Tetragonal TiTaMoAl from first principles

TiTaMoAl was built from TiTaRuAl (P4mm; itself made from TaRu by substitution) by replacing Ru by Mo.

How was it computed?
We optimised the atoms and lattice with plane-wave PBEsol, keeping the symmetry. For comparison we relaxed it with r2SCAN.

Computing times, on virtual CPUs of a shared Intel Xeon (Granite Rapids) server
Method | k-points | One run
PBEsol | 13×13×5 | 32 s on 1 CPU
r2SCAN | 13×13×5 | 26 s on 1 CPU
One run is the wall time to compute the 4-atom cell from scratch, at fixed geometry with those k-points, plus any analysis of its bands, orbitals and charges, which differs between methods.

The cell's proportions changed by 31% as it relaxed. The plasma energy is the unscreened one, from the bands' slopes on the Fermi surface, which was sampled on a fine grid of its own, and not on the k-mesh. It is not the plasmon's energy, which is shifted by transitions between bands. Among metals that have been measured, Drude fits to optical data mostly come within 10% of such values for simple and noble metals. They are up to about 40% lower for transition metals and their compounds, and lower still for strongly correlated ones. The mean over directions is a root mean square. Spin-orbit coupling can matter with Ta: in tests on metals with 5d elements, it lowered the plasma energy by 5% typically and 17% at most. The resistivity is only the part that phonons cause in a perfect, ordered crystal, by the Boltzmann equation with harmonic phonons and no thermal expansion. In tests, half of 39 compounds measured 1.2 to 2 times PBEsol's, in part from their defects. A third measured more, carbides often several times as much, and a few somewhat less. Spin-orbit coupling is left out, and can matter with Ta: in tests with Ta, W, Re, Ir and Pt, leaving it out put the resistivity 4 to 36% low. The mean over directions is the inverse of the mean conductivity, and is near a polycrystal's value.

Where are the atoms?
The crystal is tetragonal (P4mm). Its primitive cell in fractional coordinates:
a, b, c = 3.249, 3.249, 6.083 Å; α, β, γ = 90°, 90°, 90°
Al 0 0 0.5039
Ti 0.5 0.5 0.7617
Mo 0 0 0.9968
Ta 0.5 0.5 0.2376

What does the calculation predict?
Method | Formation energy (eV/atom) | Volume per atom (Å³) | Resistivity from phonons at 300 K (mean over directions), in μΩ cm | Drude plasma energy (mean over directions), in eV
PBEsol | −0.278 | 16.05 | 30.3 | 3.15
r2SCAN | −0.312 | 16.37 | 35.8 | 3.07

It has no band gap in PBEsol.

What is known of its stability?
At 0 K, PBEsol finds no imaginary vibration in a supercell of 72 atoms.